Relaxed structures: FeCoNiAl

Films of FeCoNiAl with (110) faces were cut to different thicknesses. Each has the bulk's composition, and bare surfaces. The in-plane lattice was held at the bulk's, and all atoms relaxed.

The (110) surface of FeCoNiAl (P4mm), 4.1 Å film, spin-polarized, relaxed in PBEsol (GPAW):
8
Lattice="5.5218 0 0 0 4.069 0 0 0 15.0269" pbc="T T F"
Al 2.767 2.034 6.277
Fe 5.463 2.034 6.512
Co 4.153 0 6.643
Ni 1.421 0 6.663
Ni 1.421 2.034 8.364
Co 4.153 2.034 8.384
Fe 5.463 0 8.515
Al 2.767 0 8.75

The (110) surface of FeCoNiAl (P4mm), 6.1 Å film, spin-polarized, relaxed in PBEsol (GPAW):
12
Lattice="5.5218 0 0 0 4.069 0 0 0 17.0539" pbc="T T F"
Al 2.766 2.034 6.349
Fe 5.473 2.034 6.507
Ni 1.377 0 6.599
Co 4.189 0 6.614
Al 2.758 0 8.527
Fe 5.486 0 8.527
Ni 1.37 2.034 8.527
Co 4.19 2.034 8.527
Co 4.189 0 10.44
Ni 1.377 0 10.455
Fe 5.473 2.034 10.547
Al 2.766 2.034 10.705

The (110) surface of FeCoNiAl (P4mm), 8.1 Å film, spin-polarized, relaxed in PBEsol (GPAW):
16
Lattice="5.5218 0 0 0 4.069 0 0 0 19.0808" pbc="T T F"
Al 2.77 2.034 6.327
Fe 5.458 2.034 6.454
Ni 1.387 0 6.613
Co 4.187 0 6.641
Fe 5.498 0 8.53
Ni 1.357 2.034 8.453
Co 4.203 2.034 8.507
Al 2.749 0 8.575
Al 2.749 2.034 10.506
Ni 1.357 0 10.628
Co 4.203 0 10.574
Fe 5.498 2.034 10.551
Co 4.187 2.034 12.44
Ni 1.387 2.034 12.468
Fe 5.458 0 12.627
Al 2.77 0 12.754
